Relaxed structures: Au2NiAg

In Au2NiAg, every Ni atom was replaced by Co or Pd. Each began in the structure of Au2NiAg, and the atoms and the lattice relaxed within its symmetry.

Au2NiAg (F-43m), unstable to distortion according to a learned potential, relaxed in PBEsol (our DFT code):
{"group": "F-43m", "cell": {"a": 6.268}, "sites": [["Ag", "4a", 0, 0, 0], ["Au", "4b", 0, 0, 0.5], ["Au", "4c", 0.25, 0.25, 0.25], ["Ni", "4d", 0.25, 0.25, 0.75]]}

Au2NiAg (F-43m), unstable to distortion according to a learned potential, relaxed in optB88-vdW (SIESTA):
{"group": "F-43m", "cell": {"a": 6.368}, "sites": [["Ag", "4a", 0, 0, 0], ["Au", "4b", 0, 0, 0.5], ["Au", "4c", 0.25, 0.25, 0.25], ["Ni", "4d", 0.25, 0.25, 0.75]]}

Au2PdAg (F-43m), unstable to distortion according to a learned potential, relaxed in PBEsol (our DFT code):
{"group": "F-43m", "cell": {"a": 6.392}, "sites": [["Ag", "4a", 0, 0, 0], ["Au", "4b", 0, 0, 0.5], ["Au", "4c", 0.25, 0.25, 0.25], ["Pd", "4d", 0.25, 0.25, 0.75]]}

Au2PdAg (F-43m), unstable to distortion according to a learned potential, relaxed in r2SCAN (our DFT code):
{"group": "F-43m", "cell": {"a": 6.461}, "sites": [["Ag", "4a", 0, 0, 0], ["Au", "4b", 0, 0, 0.5], ["Au", "4c", 0.25, 0.25, 0.25], ["Pd", "4d", 0.25, 0.25, 0.75]]}

Au2PdAg (F-43m), unstable to distortion according to a learned potential, relaxed in optB88-vdW (SIESTA):
{"group": "F-43m", "cell": {"a": 6.52}, "sites": [["Ag", "4a", 0, 0, 0], ["Au", "4b", 0, 0, 0.5], ["Au", "4c", 0.25, 0.25, 0.25], ["Pd", "4d", 0.25, 0.25, 0.75]]}

Au2PdAg (F-43m), held on the lattice of Au2NiAg, relaxed in PBE (VASP):
{"group": "F-43m", "cell": {"a": 6.384}, "sites": [["Ag", "4a", 0, 0, 0], ["Au", "4b", 0, 0, 0.5], ["Au", "4c", 0.25, 0.25, 0.25], ["Pd", "4d", 0.25, 0.25, 0.75]]}

Au2PdAg (F-43m), held on the lattice of Au2NiAg, relaxed in PBEsol (our DFT code):
{"group": "F-43m", "cell": {"a": 6.268}, "sites": [["Ag", "4a", 0, 0, 0], ["Au", "4b", 0, 0, 0.5], ["Au", "4c", 0.25, 0.25, 0.25], ["Pd", "4d", 0.25, 0.25, 0.75]]}

Au2PdAg (F-43m), held on the lattice of Au2NiAg, relaxed in r2SCAN (our DFT code):
{"group": "F-43m", "cell": {"a": 6.325}, "sites": [["Ag", "4a", 0, 0, 0], ["Au", "4b", 0, 0, 0.5], ["Au", "4c", 0.25, 0.25, 0.25], ["Pd", "4d", 0.25, 0.25, 0.75]]}

Au2PdAg (F-43m), held on the lattice of Au2NiAg, relaxed in optB88-vdW (SIESTA):
{"group": "F-43m", "cell": {"a": 6.367}, "sites": [["Ag", "4a", 0, 0, 0], ["Au", "4b", 0, 0, 0.5], ["Au", "4c", 0.25, 0.25, 0.25], ["Pd", "4d", 0.25, 0.25, 0.75]]}
